Relaxed structures: Hf2Se3S3

In a sheet of Hf2Se3S3, every Hf atom was replaced by Ti or Zr. Each began in the structure of Hf2Se3S3, and the atoms and the in-plane lattice relaxed within its symmetry.

A sheet of Hf2Se3S3, relaxed in PBE:
8
Lattice="3.685 0 0 0 5.3231 0 0 0 19.13" pbc="T T F"
Se 0 0.753 6.532
Se 0 3.143 6.642
Hf 1.843 1.907 8.225
S 1.843 4.574 9.211
Se 0 1.908 10.188
Hf 0 4.572 11.085
S 1.843 0.295 12.627
S 1.843 3.523 12.625

A sheet of Ti2Se3S3, relaxed in PBE:
8
Lattice="3.4984 0 0 0 5.2084 0 0 0 18.9482" pbc="T T F"
Se 0 3 6.495
Se 0 0.658 6.706
Ti 1.749 1.901 8.175
S 1.749 4.489 9.171
Se 0 1.899 10.059
Ti 0 4.495 10.961
S 1.749 0.317 12.44
S 1.749 3.47 12.444

A sheet of Zr2Se3S3, relaxed in PBE:
8
Lattice="3.7134 0 0 0 5.3611 0 0 0 19.1507" pbc="T T F"
Se 0 0.723 6.63
Se 0 3.099 6.553
Zr 1.857 1.941 8.244
S 1.857 4.619 9.217
Se 0 1.941 10.22
Zr 0 4.62 11.104
S 1.857 0.301 12.657
S 1.857 3.579 12.657

A sheet of Ti2Se3S3, held on the lattice of Hf2Se3S3, relaxed in PBE:
8
Lattice="3.685 0 0 0 5.323 0 0 0 19.13" pbc="T T F"
Se 0 0.774 6.689
Se 0 3.112 6.822
Ti 1.842 1.898 8.289
S 1.842 4.584 9.27
Se 0 1.905 10.128
Ti 0 4.579 11.016
S 1.842 0.275 12.465
S 1.842 3.548 12.455
